InVO2Se2 (P-6m2)

InVO2Se2 was derived from InVS2Se2 (P-6m2; itself made from WSe2 by substitution) by replacing S by O.

The geometry is from PBE+D3(BJ) (VASP, 520 eV cutoff) under symmetry constraints.

Computing times, on virtual CPUs of a shared server
Method | k-points | One run
PBE+D3(BJ) (VASP) | 13×13×3 | 2.8 min on 2 CPUs
One run is the wall time to compute the 6-atom cell from scratch, at fixed geometry with those k-points, plus any analysis of its bands, orbitals and charges, which differs between methods.

The cell's proportions changed by 32% as it relaxed. A machine-learned potential finds that this structure, once disturbed, distorts and gains at least 150 meV per atom. The density of states is a broadened average over interpolated bands, and can be 20% or more from the value at the Fermi level itself. The spins were started parallel, and another order may lie lower.

The crystal is hexagonal (P-6m2). Its primitive cell in POSCAR format:
InVO2Se2
1.0
2.8409 0 0
-1.4204 2.4603 0
0 0 13.6662
O V Se In
2 1 2 1
Direct
0.6667 0.3333 0.0823
0.6667 0.3333 0.9177
0.3333 0.6667 0
0.3333 0.6667 0.7082
0.3333 0.6667 0.2918
0.6667 0.3333 0.5

Property | PBE+D3(BJ)
Formation energy (eV/atom) | −0.872
Spin moment per atom (μB) | 0.09
Volume per atom (Å³) | 15.92
Density of states at E_F (states/eV per atom) | 0.44

It has no band gap in PBE+D3(BJ), and the states at the Fermi level are mainly V d and Se p.